Relaxed structures from a DFT study of Ag on Si's site in Si3N4 (P63/m)

They can include metastable forms and reference structures, such as a clean host or a free molecule. Learned potentials proposed many of the starting structures, and made any amorphous part.

A periodic cell (AgN96Si71, charge -3), relaxed in r2SCAN:
168
Lattice="0 13.1731 0 11.4083 6.5866 0 -3.8028 6.5866 -11.6244" pbc="T T T"
N -2.048 8.592 -10.898
N 1.037 10.959 -10.899
N 3.81 10.97 -10.896
Si -2.216 11.671 -10.898
Si 5.392 11.685 -10.901
Si 2.419 11.997 -10.902
N -2.262 13.444 -10.903
N 5.149 13.387 -10.903
N 1.292 15.095 -10.905
Ag 7.324 15.507 -10.915
Si -0.241 15.876 -10.909
N -2.78 17.614 -10.899
N 0.004 17.581 -10.904
N 4.797 17.61 -10.9
N 7.646 17.776 -10.889
Si 1.609 18.232 -10.899
Si -1.369 18.644 -10.899
Si 6.25 18.601 -10.895
N 1.433 19.962 -10.895
N 5.217 21.759 -10.891
Si 3.628 22.427 -10.889
N 2.363 12.947 -9.451
Si -2.401 14.345 -9.455
Si 2.155 14.672 -9.464
N 3.709 15.352 -9.469
Si 4.038 17.05 -9.452
N -1.37 6.371 -9.417
Si -1.522 8.118 -9.438
Si 0.222 10.489 -9.436
N -1.329 11.235 -9.437
N 6.232 11.216 -9.445
Si 5.111 14.33 -9.402
N -1.035 15.409 -9.441
N 2.429 17.772 -9.444
N 6.144 19.577 -9.426
Si 1.424 20.903 -9.432
Si 6.028 21.282 -9.435
N 2.84 21.897 -9.444
N 7.617 21.97 -9.441
Si 7.82 23.689 -9.447
N 0.091 8.779 -9.336
N 6.287 15.409 -9.08
Si -1.368 5.432 -7.982
N -2.407 8.562 -7.98
Si 3.608 9.241 -7.988
N 3.794 10.948 -7.997
N 1.033 10.995 -7.977
Si 5.378 11.635 -7.988
Si -2.212 11.65 -8.011
Si 2.429 12.009 -7.994
N 5.104 13.317 -7.955
N -2.384 13.388 -8.005
N 1.353 15.121 -7.996
Si 7.381 15.84 -7.962
Si -0.21 15.86 -8.001
N 0.015 17.567 -7.975
N 4.786 17.632 -7.984
Si 1.612 18.227 -7.992
Si 6.223 18.599 -8.002
N 1.448 19.95 -7.978
N 5.203 21.751 -7.975
N 8.626 24.18 -7.986
N 7.611 17.572 -7.94
Si 5.218 14.329 -6.553
Si 2.235 14.692 -6.561
N -1.018 15.354 -6.565
N 3.825 15.368 -6.561
N -1.397 6.379 -6.526
Si 1.386 7.733 -6.534
Si -1.592 8.108 -6.535
N 2.797 8.743 -6.538
N 0.01 8.776 -6.508
Si 0.212 10.496 -6.539
Si 7.82 10.499 -6.538
N -1.366 11.211 -6.542
N 6.232 11.191 -6.539
N 2.393 12.964 -6.545
Si 4.022 17.086 -6.546
N 2.428 17.771 -6.528
N 6.201 19.553 -6.534
Si 8.997 20.911 -6.548
Si 6.029 21.273 -6.532
N 7.617 21.956 -6.534
N 6.63 15.319 -6.45
N 0.008 4.386 -5.103
Si 1.598 5.057 -5.079
Si -1.371 5.428 -5.077
N 1.421 6.785 -5.08
N 5.188 8.555 -5.082
Si 3.603 9.257 -5.094
N 1.023 10.997 -5.085
N 3.803 10.973 -5.103
N 8.623 11.008 -5.088
Si 5.394 11.655 -5.091
Si 2.424 12.018 -5.096
N 5.215 13.373 -5.082
N 1.403 15.149 -5.117
N 9.01 15.151 -5.063
Si -0.189 15.837 -5.127
N 4.827 17.585 -5.089
N 7.615 17.56 -5.053
Si 9.202 18.245 -5.092
Si 6.233 18.599 -5.088
N 9.015 19.965 -5.099
Si 7.418 15.837 -5.042
N -0.979 15.32 -3.721
N 3.813 15.363 -3.665
N 2.437 4.619 -3.629
N 6.194 6.377 -3.638
Si 1.392 7.736 -3.629
Si 6.029 8.102 -3.629
N 0.018 8.781 -3.624
N 2.784 8.768 -3.65
N 7.618 8.785 -3.631
Si 0.216 10.498 -3.633
Si 7.818 10.504 -3.631
N 6.221 11.181 -3.646
N 2.401 12.966 -3.65
N 10.01 12.968 -3.63
Si 5.193 14.32 -3.633
Si 2.212 14.697 -3.643
Si 9.839 14.688 -3.623
N 6.604 15.329 -3.599
Si 4.019 17.081 -3.637
N 10.041 17.785 -3.639
Si 9.016 20.918 -3.628
Si -0.228 2.668 -2.209
N 0.005 4.4 -2.224
Si 1.592 5.061 -2.161
Si 6.232 5.422 -2.187
N 1.427 6.8 -2.176
N 5.147 8.53 -2.195
Si 3.59 9.275 -2.201
N 1.023 11.007 -2.187
N 3.814 10.981 -2.215
N 8.582 11.051 -2.194
Si 5.412 11.642 -2.18
Si 2.433 12.021 -2.192
Si 10.025 12.013 -2.164
N 5.247 13.362 -2.186
N 1.391 15.145 -2.195
N 9.011 15.167 -2.181
Si 7.414 15.828 -2.161
N 7.599 17.537 -2.167
N 4.835 17.583 -2.198
Si 9.183 18.223 -2.191
N 8.909 19.906 -2.225
N 10.06 8.847 -1.103
Si 8.905 7.744 -0.779
N 2.768 8.823 -0.756
N 2.432 12.959 -0.757
N 3.894 15.366 -0.837
Si 4.025 3.902 -0.739
N 2.472 4.646 -0.735
N 6.163 6.36 -0.729
Si 1.403 7.759 -0.725
Si 5.95 8.084 -0.724
N 0.013 8.796 -0.726
N 7.502 8.764 -0.716
Si 0.215 10.515 -0.726
Si 7.843 10.459 -0.724
N 6.23 11.183 -0.73
N 9.949 12.99 -0.739
Si 5.227 14.317 -0.734
Si 2.28 14.706 -0.736
Si 9.833 14.695 -0.723
N 6.643 15.311 -0.708
N 10.036 17.803 -0.731

A periodic cell (AgN96Si71, charge -1, atomic moments summing to 1.6 μB), relaxed in r2SCAN:
168
Lattice="0 13.1731 0 11.4083 6.5866 0 -3.8028 6.5866 -11.6244" pbc="T T T"
N -2.228 8.571 -10.899
N 1.026 10.978 -10.902
N 3.804 10.985 -10.897
Si -2.172 11.696 -10.902
Si 5.394 11.677 -10.902
Si 2.415 12.012 -10.903
N -2.322 13.432 -10.908
N 5.194 13.399 -10.904
N 1.333 15.127 -10.908
Ag 7.233 15.788 -10.901
Si -0.228 15.869 -10.909
N -2.792 17.607 -10.9
N -0.004 17.58 -10.904
N 4.826 17.569 -10.899
N 7.631 17.828 -10.897
Si 1.592 18.24 -10.897
Si -1.384 18.627 -10.9
Si 6.184 18.664 -10.897
N 1.411 19.965 -10.891
N 5.192 21.761 -10.891
Si 3.603 22.442 -10.887
N 2.373 12.958 -9.451
Si -2.416 14.349 -9.452
Si 2.176 14.682 -9.46
N -1.031 15.384 -9.454
N 3.753 15.359 -9.459
N -1.403 6.377 -9.427
Si -1.564 8.107 -9.418
N 0.034 8.78 -9.403
Si 0.217 10.495 -9.442
N -1.35 11.222 -9.447
N 6.224 11.22 -9.44
Si 5.121 14.299 -9.392
Si 4.012 17.065 -9.443
N 2.428 17.787 -9.447
N 6.128 19.586 -9.426
Si 1.398 20.908 -9.435
Si 6.012 21.304 -9.433
N 2.804 21.917 -9.442
N 7.607 21.972 -9.445
Si 7.811 23.691 -9.445
N 6.448 15.257 -9.111
Si -1.381 5.431 -7.982
N -2.403 8.575 -7.963
Si 3.591 9.249 -7.986
N 1.023 10.991 -7.988
N 3.788 10.956 -7.994
Si 5.374 11.632 -7.978
Si -2.22 11.65 -8.011
Si 2.421 12.013 -7.994
N -2.408 13.38 -8.015
N 1.365 15.136 -8.001
Si -0.208 15.858 -8.013
N 0.005 17.57 -7.99
N 4.805 17.593 -7.992
N 7.597 17.563 -7.969
Si 1.599 18.236 -7.991
Si 6.214 18.603 -7.995
N 1.421 19.958 -7.983
N 5.186 21.754 -7.978
N 8.62 24.176 -7.987
N 5.1 13.325 -7.942
Si 7.396 15.833 -7.904
N -1.377 11.205 -6.552
Si 2.224 14.69 -6.558
N -1.022 15.345 -6.582
Si 8.986 20.909 -6.561
N -1.405 6.38 -6.528
Si 1.384 7.736 -6.533
Si -1.584 8.106 -6.522
N 2.789 8.748 -6.535
N 0.009 8.78 -6.522
Si 0.206 10.498 -6.542
Si 7.815 10.498 -6.536
N 6.228 11.194 -6.531
N 2.382 12.964 -6.545
Si 5.193 14.32 -6.523
N 3.814 15.367 -6.55
Si 4.015 17.082 -6.541
N 2.429 17.784 -6.536
N 6.189 19.553 -6.538
Si 6.018 21.278 -6.535
N 7.608 21.955 -6.542
N 6.604 15.323 -6.441
N 0.001 4.386 -5.101
Si 1.591 5.062 -5.085
Si -1.379 5.428 -5.08
N 1.411 6.787 -5.082
N 5.181 8.557 -5.085
Si 3.595 9.256 -5.089
N 1.017 10.997 -5.09
N 3.799 10.972 -5.095
N 8.621 11.004 -5.085
Si 5.39 11.649 -5.08
Si 2.419 12.017 -5.094
N 5.206 13.368 -5.066
N 8.999 15.15 -5.064
N 1.39 15.151 -5.116
Si -0.201 15.84 -5.145
N 4.819 17.584 -5.089
N 7.605 17.56 -5.067
Si 9.195 18.238 -5.099
Si 6.222 18.601 -5.088
N 9.003 19.958 -5.115
Si 7.409 15.84 -5.031
Si 2.216 14.695 -3.657
N -1.003 15.328 -3.734
Si 8.993 20.911 -3.66
N 2.43 4.618 -3.633
N 6.184 6.379 -3.638
Si 1.383 7.738 -3.632
Si 6.017 8.103 -3.633
N 0.008 8.782 -3.626
N 2.782 8.763 -3.641
N 7.608 8.783 -3.638
Si 0.21 10.499 -3.639
Si 7.815 10.498 -3.633
N 6.226 11.193 -3.631
N 2.395 12.968 -3.647
N 9.997 12.967 -3.629
Si 5.188 14.322 -3.622
Si 9.828 14.691 -3.621
N 6.594 15.331 -3.596
N 3.811 15.365 -3.647
Si 4.013 17.082 -3.636
N 10.034 17.786 -3.645
Si -0.214 2.665 -2.269
N -0.004 4.394 -2.206
Si 1.587 5.065 -2.176
Si 6.223 5.427 -2.188
N 1.409 6.797 -2.177
N 5.161 8.548 -2.19
Si 3.59 9.271 -2.195
N 1.015 11.004 -2.188
N 3.806 10.982 -2.196
N 8.605 11.011 -2.183
Si 5.4 11.65 -2.176
Si 2.422 12.018 -2.193
Si 10.018 12.016 -2.173
N 5.222 13.371 -2.172
N 1.393 15.157 -2.211
N 8.992 15.169 -2.179
Si 7.396 15.835 -2.158
N 7.59 17.543 -2.172
N 4.826 17.58 -2.19
Si 9.176 18.221 -2.199
N 8.907 19.915 -2.241
N 10.226 8.703 -1.067
Si 8.921 7.715 -0.791
Si 2.237 14.695 -0.756
N 3.836 15.367 -0.768
Si 4.019 3.909 -0.737
N 2.452 4.637 -0.735
N 6.174 6.372 -0.732
Si 1.388 7.765 -0.738
Si 5.976 8.095 -0.73
N 0.002 8.799 -0.726
N 2.775 8.799 -0.745
N 7.55 8.771 -0.727
Si 0.205 10.518 -0.73
Si 7.815 10.476 -0.732
N 6.23 11.199 -0.722
N 2.4 12.963 -0.748
N 9.931 13 -0.742
Si 5.2 14.321 -0.722
Si 9.816 14.718 -0.726
N 6.606 15.331 -0.706
N 10.027 17.806 -0.737

A periodic cell (AgN96Si71, charge +1, atomic moments summing to 1.5 μB), relaxed in r2SCAN:
168
Lattice="0 13.1731 0 11.4083 6.5866 0 -3.8028 6.5866 -11.6244" pbc="T T T"
N 7.667 17.907 -11.212
Si -2.084 11.77 -10.952
Si 6.151 18.732 -10.951
N -2.247 8.673 -10.859
N 1.027 10.986 -10.902
N 3.793 10.97 -10.897
Si 5.383 11.642 -10.897
Si 2.423 12.019 -10.902
N 5.136 13.35 -10.901
N -2.308 13.467 -10.903
N 1.352 15.139 -10.899
Si -0.217 15.87 -10.896
N 4.88 17.544 -10.893
N -2.789 17.608 -10.891
N 0 17.584 -10.892
Si 1.592 18.246 -10.893
Si -1.385 18.624 -10.89
N 1.404 19.97 -10.89
N 5.187 21.761 -10.89
Si 3.589 22.434 -10.891
Ag 7.215 16.099 -10.662
N -1.366 11.232 -9.479
N 3.786 15.354 -9.454
N 6.18 19.572 -9.456
N -1.412 6.381 -9.424
Si -1.561 8.1 -9.393
N 0.023 8.786 -9.406
Si 0.218 10.503 -9.449
N 6.217 11.209 -9.432
N 2.381 12.962 -9.447
Si 5.095 14.222 -9.403
Si -2.407 14.366 -9.43
Si 2.187 14.685 -9.449
N -1.017 15.385 -9.433
Si 4.007 17.061 -9.437
N 2.44 17.793 -9.448
Si 1.396 20.907 -9.434
Si 6.022 21.313 -9.44
N 2.796 21.914 -9.443
N 7.611 21.974 -9.442
Si 7.811 23.697 -9.438
N 6.599 14.945 -9.193
N 7.582 17.492 -8.12
Si -1.384 5.43 -7.975
Si 3.589 9.239 -7.988
N 3.78 10.946 -7.991
N 1.007 11.004 -7.993
Si -2.221 11.641 -8.026
Si 5.368 11.613 -7.967
Si 2.418 12.013 -7.989
N -2.415 13.369 -8.004
N 1.373 15.143 -7.992
Si -0.204 15.858 -7.985
N 0.006 17.572 -7.972
N 4.821 17.561 -7.998
Si 1.599 18.242 -7.988
Si 6.212 18.583 -8.016
N 1.415 19.962 -7.984
N 5.184 21.731 -7.987
N 8.619 24.177 -7.981
N -2.378 8.573 -7.944
N 5.062 13.31 -7.925
Si 7.407 15.732 -7.923
N -1.397 11.197 -6.563
N 6.21 19.531 -6.564
N -1.401 6.378 -6.523
Si 1.389 7.739 -6.532
Si -1.566 8.103 -6.504
N 2.792 8.746 -6.536
N 0.016 8.784 -6.522
Si 0.201 10.504 -6.542
Si 7.814 10.493 -6.531
N 6.225 11.187 -6.523
N 2.378 12.963 -6.537
Si 5.158 14.304 -6.509
Si 2.208 14.687 -6.54
N -1.018 15.346 -6.544
N 6.586 15.3 -6.476
N 3.798 15.366 -6.534
Si 4.009 17.076 -6.537
N 2.43 17.792 -6.535
Si 8.989 20.908 -6.543
Si 6.021 21.264 -6.541
N 7.609 21.948 -6.541
N 0.001 4.39 -5.051
Si 1.596 5.073 -5.083
Si -1.387 5.431 -5.078
N 1.409 6.793 -5.079
N 5.179 8.544 -5.094
Si 3.596 9.256 -5.09
N 1.007 11.008 -5.091
N 3.796 10.973 -5.085
N 8.622 10.996 -5.08
Si 5.387 11.645 -5.072
Si 2.416 12.019 -5.083
N 5.197 13.365 -5.056
N 1.379 15.15 -5.09
N 8.991 15.15 -5.069
Si -0.207 15.84 -5.093
Si 7.399 15.834 -5.056
N 4.82 17.582 -5.093
N 7.603 17.554 -5.115
Si 9.195 18.24 -5.097
Si 6.222 18.597 -5.098
N 9.013 19.963 -5.092
N -1.01 15.344 -3.651
N 2.433 4.627 -3.632
N 6.196 6.378 -3.647
Si 1.383 7.754 -3.635
Si 6.014 8.102 -3.639
N 0.004 8.792 -3.626
N 2.785 8.77 -3.636
N 7.605 8.78 -3.633
Si 0.209 10.51 -3.635
Si 7.809 10.493 -3.634
N 6.228 11.197 -3.623
N 2.389 12.976 -3.633
N 9.989 12.977 -3.634
Si 5.184 14.325 -3.618
Si 2.215 14.699 -3.638
Si 9.822 14.709 -3.624
N 6.587 15.343 -3.613
N 3.807 15.37 -3.631
Si 4.018 17.084 -3.639
N 10.03 17.794 -3.642
Si 8.988 20.916 -3.636
Si -0.211 2.652 -2.185
Si 1.613 5.097 -2.184
Si 6.227 5.437 -2.192
N 1.4 6.814 -2.174
N 5.169 8.555 -2.19
Si 3.596 9.283 -2.191
N 1.016 11.015 -2.181
N 3.809 10.997 -2.175
N 8.619 10.994 -2.183
Si 5.405 11.659 -2.17
Si 2.42 12.032 -2.179
Si 9.989 12.043 -2.189
N 5.219 13.379 -2.167
N 1.392 15.174 -2.184
N 8.985 15.198 -2.19
Si 7.387 15.857 -2.172
N 4.844 17.572 -2.198
N 7.599 17.567 -2.183
Si 9.19 18.232 -2.189
N 8.96 19.947 -2.197
N -0.008 4.41 -2.148
N 10.316 8.685 -0.861
N 2.496 4.667 -0.762
N 9.885 13.043 -0.774
Si 4.049 3.911 -0.745
N 6.175 6.378 -0.733
Si 8.937 7.712 -0.731
Si 1.392 7.797 -0.743
Si 5.983 8.1 -0.729
N 0.001 8.811 -0.726
N 2.786 8.809 -0.737
N 7.572 8.774 -0.715
Si 0.211 10.531 -0.724
Si 7.817 10.473 -0.739
N 6.249 11.213 -0.711
N 2.377 12.983 -0.722
Si 5.194 14.324 -0.721
Si 2.22 14.709 -0.733
Si 9.807 14.767 -0.738
N 6.595 15.341 -0.718
N 3.818 15.373 -0.746
N 10.027 17.798 -0.73

A periodic cell (AgN96Si71, charge -2, atomic moments summing to 0.8 μB), relaxed in r2SCAN:
168
Lattice="0 13.1731 0 11.4083 6.5866 0 -3.8028 6.5866 -11.6244" pbc="T T T"
N -2.125 8.573 -10.902
N 1.037 10.969 -10.9
N 3.811 10.98 -10.896
Si -2.168 11.692 -10.9
Si 5.396 11.687 -10.901
Si 2.421 12.006 -10.902
N -2.301 13.437 -10.905
N 5.179 13.398 -10.902
N 1.308 15.11 -10.907
Ag 7.329 15.784 -10.896
Si -0.236 15.875 -10.908
N -2.785 17.614 -10.899
N 0.001 17.582 -10.904
N 4.805 17.604 -10.901
N 7.648 17.817 -10.895
Si 1.6 18.239 -10.898
Si -1.374 18.638 -10.9
Si 6.203 18.644 -10.897
N 1.427 19.966 -10.893
N 5.209 21.759 -10.892
Si 3.62 22.437 -10.889
N 2.369 12.953 -9.451
Si 2.159 14.677 -9.462
N 3.72 15.359 -9.469
N -1.378 6.376 -9.424
Si -1.532 8.118 -9.437
N 0.076 8.781 -9.361
Si 0.229 10.49 -9.437
N -1.333 11.228 -9.441
N 6.229 11.22 -9.442
Si -2.409 14.349 -9.449
Si 5.109 14.322 -9.398
N -1.033 15.396 -9.446
Si 4.022 17.059 -9.449
N 2.427 17.78 -9.446
N 6.145 19.583 -9.427
Si 1.419 20.906 -9.432
Si 6.024 21.297 -9.434
N 2.829 21.908 -9.444
N 7.615 21.975 -9.442
Si 7.817 23.695 -9.446
N 6.343 15.354 -9.108
Si -1.374 5.434 -7.984
N -2.407 8.568 -7.982
Si 3.601 9.246 -7.986
N 1.032 10.996 -7.98
N 3.794 10.953 -7.994
Si -2.214 11.65 -8.009
Si 5.378 11.637 -7.983
Si 2.428 12.013 -7.993
N 5.105 13.323 -7.951
N -2.397 13.383 -8.009
N 1.359 15.128 -7.995
Si -0.208 15.861 -8.004
N 0.01 17.57 -7.982
N 4.793 17.619 -7.991
N 7.605 17.567 -7.961
Si 1.606 18.23 -7.99
Si 6.22 18.601 -7.997
N 1.439 19.952 -7.98
N 5.196 21.752 -7.977
N 8.624 24.181 -7.987
Si 7.381 15.832 -7.946
Si 2.233 14.693 -6.556
N -1.021 15.35 -6.572
N 3.824 15.371 -6.56
Si 8.992 20.91 -6.552
N -1.4 6.382 -6.529
Si 1.386 7.735 -6.535
Si -1.589 8.109 -6.536
N 2.794 8.748 -6.536
N 0.01 8.778 -6.516
Si 0.21 10.497 -6.54
Si 7.819 10.501 -6.536
N -1.371 11.207 -6.546
N 6.231 11.194 -6.534
N 2.39 12.966 -6.544
Si 5.208 14.325 -6.54
N 6.622 15.319 -6.45
Si 4.021 17.086 -6.545
N 2.43 17.777 -6.531
N 6.199 19.555 -6.536
Si 6.025 21.277 -6.534
N 7.614 21.957 -6.537
N 0.004 4.385 -5.099
Si 1.595 5.058 -5.082
Si -1.373 5.43 -5.081
N 1.417 6.785 -5.082
N 5.185 8.557 -5.084
Si 3.599 9.257 -5.09
N 1.022 10.998 -5.089
N 3.802 10.973 -5.098
N 8.623 11.008 -5.086
Si 5.393 11.653 -5.084
Si 2.424 12.02 -5.093
N 5.213 13.371 -5.076
N 1.397 15.15 -5.114
N 9.007 15.15 -5.067
Si -0.195 15.837 -5.133
N 4.824 17.586 -5.089
N 7.611 17.56 -5.064
Si 9.2 18.242 -5.094
Si 6.229 18.601 -5.088
N 9.009 19.962 -5.105
Si 7.416 15.838 -5.041
N -0.989 15.326 -3.721
N 3.814 15.364 -3.658
N 2.436 4.617 -3.633
N 6.192 6.38 -3.639
Si 1.388 7.735 -3.631
Si 6.023 8.104 -3.631
N 0.016 8.783 -3.626
N 2.783 8.765 -3.644
N 7.613 8.785 -3.633
Si 0.215 10.501 -3.637
Si 7.818 10.502 -3.631
N 6.225 11.186 -3.639
N 2.4 12.97 -3.646
N 10.006 12.967 -3.631
Si 5.193 14.322 -3.629
Si 2.214 14.699 -3.646
Si 9.837 14.691 -3.625
N 6.602 15.331 -3.601
Si 4.02 17.081 -3.637
N 10.039 17.787 -3.641
Si 9.006 20.917 -3.642
Si -0.226 2.66 -2.225
N 0.002 4.394 -2.208
Si 1.592 5.06 -2.171
Si 6.232 5.427 -2.188
N 1.42 6.796 -2.175
N 5.154 8.539 -2.192
Si 3.589 9.274 -2.197
N 1.02 11.007 -2.186
N 3.811 10.981 -2.204
N 8.596 11.034 -2.187
Si 5.406 11.646 -2.18
Si 2.429 12.021 -2.192
Si 10.025 12.014 -2.171
N 5.239 13.366 -2.181
N 1.393 15.152 -2.197
N 9.004 15.168 -2.183
Si 7.408 15.832 -2.162
N 7.597 17.541 -2.171
N 4.835 17.584 -2.195
Si 9.18 18.226 -2.194
N 8.907 19.914 -2.232
N 10.143 8.774 -1.061
Si 8.912 7.734 -0.782
N 2.425 12.963 -0.753
N 3.88 15.367 -0.812
Si 4.032 3.903 -0.74
N 2.468 4.641 -0.736
N 6.172 6.367 -0.73
Si 1.394 7.764 -0.734
Si 5.962 8.09 -0.726
N 0.01 8.802 -0.726
N 2.771 8.809 -0.749
N 7.523 8.771 -0.719
Si 0.211 10.521 -0.727
Si 7.824 10.471 -0.729
N 6.228 11.192 -0.726
N 9.948 12.997 -0.741
Si 5.223 14.32 -0.731
Si 2.272 14.705 -0.743
Si 9.828 14.712 -0.727
N 6.633 15.322 -0.708
N 10.033 17.808 -0.734

A periodic cell (AgN96Si71, atomic moments summing to 2.3 μB), relaxed in r2SCAN:
168
Lattice="0 13.1731 0 11.4083 6.5866 0 -3.8028 6.5866 -11.6244" pbc="T T T"
N -2.218 8.589 -10.899
N 1.024 10.985 -10.9
N 3.799 10.978 -10.898
Si -2.115 11.743 -10.901
Si 5.389 11.661 -10.9
Si 2.418 12.015 -10.902
N 5.168 13.378 -10.901
N -2.311 13.453 -10.905
N 1.339 15.132 -10.905
Si -0.224 15.871 -10.905
Ag 7.267 15.919 -10.899
N -2.791 17.609 -10.899
N -0.002 17.581 -10.9
N 4.834 17.568 -10.898
N 7.642 17.866 -10.897
Si 1.591 18.245 -10.895
Si -1.382 18.624 -10.899
Si 6.143 18.703 -10.895
N 1.41 19.968 -10.891
N 5.191 21.757 -10.892
Si 3.598 22.438 -10.89
Si 2.177 14.684 -9.456
N 3.76 15.362 -9.459
N -1.405 6.377 -9.428
Si -1.555 8.101 -9.411
N 0.033 8.783 -9.406
Si 0.224 10.497 -9.44
N -1.348 11.23 -9.446
N 6.223 11.217 -9.44
N 2.376 12.961 -9.449
Si 5.107 14.281 -9.407
Si -2.413 14.364 -9.441
N -1.025 15.389 -9.446
Si 4.006 17.068 -9.438
N 2.43 17.792 -9.446
N 6.136 19.591 -9.422
Si 1.401 20.909 -9.435
Si 6.014 21.318 -9.431
N 2.803 21.919 -9.442
N 7.608 21.977 -9.444
Si 7.813 23.697 -9.444
N 6.49 15.195 -9.174
Si -1.381 5.431 -7.98
N -2.399 8.575 -7.967
Si 3.589 9.253 -7.985
N 1.022 10.995 -7.987
N 3.788 10.961 -7.994
Si 5.377 11.631 -7.977
Si -2.218 11.656 -8.005
Si 2.421 12.016 -7.992
N -2.409 13.382 -8.011
N 1.367 15.14 -7.998
Si -0.207 15.861 -8.001
N 0.006 17.573 -7.984
N 4.811 17.583 -7.992
N 7.595 17.555 -8.009
Si 1.598 18.241 -7.988
Si 6.211 18.602 -7.989
N 1.42 19.962 -7.984
N 5.185 21.755 -7.978
N 8.621 24.178 -7.986
N 5.106 13.331 -7.947
Si 7.402 15.818 -7.924
N -1.382 11.204 -6.552
Si 2.219 14.691 -6.553
N -1.022 15.348 -6.567
Si 8.986 20.913 -6.554
N -1.405 6.381 -6.528
Si 1.384 7.739 -6.532
Si -1.581 8.106 -6.52
N 0.009 8.782 -6.524
N 2.788 8.752 -6.536
Si 0.206 10.5 -6.539
Si 7.816 10.5 -6.535
N 6.229 11.196 -6.531
N 2.384 12.966 -6.543
Si 5.183 14.319 -6.522
N 6.598 15.325 -6.469
N 3.809 15.368 -6.546
Si 4.012 17.082 -6.538
N 2.429 17.788 -6.535
N 6.192 19.552 -6.54
Si 6.017 21.279 -6.533
N 7.608 21.956 -6.541
N 0.001 4.387 -5.085
Si 1.591 5.065 -5.083
Si -1.38 5.429 -5.08
N 1.41 6.789 -5.082
N 5.179 8.556 -5.085
Si 3.594 9.259 -5.089
N 1.016 11.001 -5.09
N 3.8 10.974 -5.093
N 8.623 11.001 -5.083
Si 5.391 11.65 -5.08
Si 2.42 12.018 -5.092
N 5.207 13.37 -5.068
N 8.993 15.147 -5.069
N 1.385 15.151 -5.108
Si -0.205 15.842 -5.126
N 4.818 17.585 -5.088
N 7.603 17.561 -5.081
Si 9.194 18.24 -5.096
Si 6.22 18.602 -5.087
N 9.005 19.961 -5.109
Si 7.405 15.842 -5.047
Si 2.221 14.696 -3.657
N -1.009 15.33 -3.701
Si 8.984 20.911 -3.655
N 2.426 4.619 -3.629
N 6.186 6.38 -3.638
Si 1.383 7.743 -3.634
Si 6.014 8.104 -3.634
N 0.005 8.784 -3.628
N 2.782 8.765 -3.639
N 7.605 8.783 -3.637
Si 0.209 10.501 -3.639
Si 7.814 10.497 -3.634
N 6.23 11.198 -3.63
N 2.396 12.971 -3.644
N 9.998 12.965 -3.626
Si 5.188 14.324 -3.625
Si 9.825 14.692 -3.624
N 6.593 15.335 -3.608
N 3.812 15.368 -3.645
Si 4.013 17.085 -3.635
N 10.032 17.788 -3.644
Si -0.203 2.649 -2.247
N -0.007 4.385 -2.162
Si 1.588 5.071 -2.177
Si 6.223 5.43 -2.187
N 1.403 6.799 -2.175
N 5.165 8.551 -2.189
Si 3.593 9.275 -2.195
N 1.015 11.007 -2.187
N 3.808 10.986 -2.192
N 8.614 10.998 -2.179
Si 5.4 11.654 -2.178
Si 2.422 12.02 -2.193
Si 10.016 12.015 -2.176
N 5.222 13.375 -2.173
N 1.403 15.162 -2.207
N 8.99 15.169 -2.181
Si 7.394 15.838 -2.166
N 7.59 17.547 -2.176
N 4.825 17.584 -2.189
Si 9.177 18.22 -2.198
N 8.909 19.921 -2.233
N 10.285 8.62 -1
Si 8.909 7.694 -0.771
Si 2.248 14.689 -0.763
N 3.836 15.371 -0.764
Si 4.027 3.911 -0.736
N 2.454 4.646 -0.733
N 6.179 6.375 -0.731
Si 1.391 7.78 -0.744
Si 5.979 8.098 -0.729
N 0.003 8.804 -0.726
N 2.78 8.804 -0.744
N 7.561 8.774 -0.722
Si 0.207 10.524 -0.73
Si 7.808 10.48 -0.734
N 6.232 11.205 -0.72
N 2.398 12.965 -0.744
N 9.939 13.004 -0.744
Si 5.203 14.322 -0.724
Si 9.817 14.731 -0.73
N 6.605 15.333 -0.712
N 10.025 17.803 -0.736
